Relaxed structures: In2PSb

Films of In2PSb with (11-20) faces were cut to different thicknesses. Each has the bulk's composition, and bare surfaces. Indices refer to the conventional cell of the ordered crystal (R-3m). The in-plane lattice was held at the bulk's, and all atoms relaxed.

The (11-20) surface of In2PSb (R-3m), 6.0 Å film, relaxed in PBE (VASP):
12
Lattice="7.5868 0 0 -2.1111 6.6025 0 0 0 17.0021" pbc="T T F"
P 3.793 0 6.432
In 1.653 1.722 6.579
In 3.823 4.88 6.579
Sb -1.056 3.301 7.025
Sb 0 0 8.501
In 4.671 1.359 8.501
P 2.738 3.301 8.501
In 0.805 5.244 8.501
Sb -1.056 3.301 9.977
In 1.653 1.722 10.423
In 3.823 4.88 10.423
P 3.793 0 10.57

The (11-20) surface of In2PSb (R-3m), 8.0 Å film, relaxed in PBE (VASP):
16
Lattice="7.5868 0 0 -2.1111 6.6025 0 0 0 19.0031" pbc="T T F"
P 3.793 0 6.346
Sb -1.056 3.301 6.638
In 1.459 1.489 6.863
In 4.017 5.113 6.863
In 4.695 1.474 8.249
In 0.781 5.128 8.249
P 2.738 3.301 8.557
Sb 0 0 9.258
Sb -1.056 3.301 9.745
P 3.793 0 10.446
In 1.837 1.827 10.754
In 3.639 4.776 10.754
In 5.072 1.812 12.14
In 0.404 4.79 12.14
Sb 0 0 12.365
P 2.738 3.301 12.657
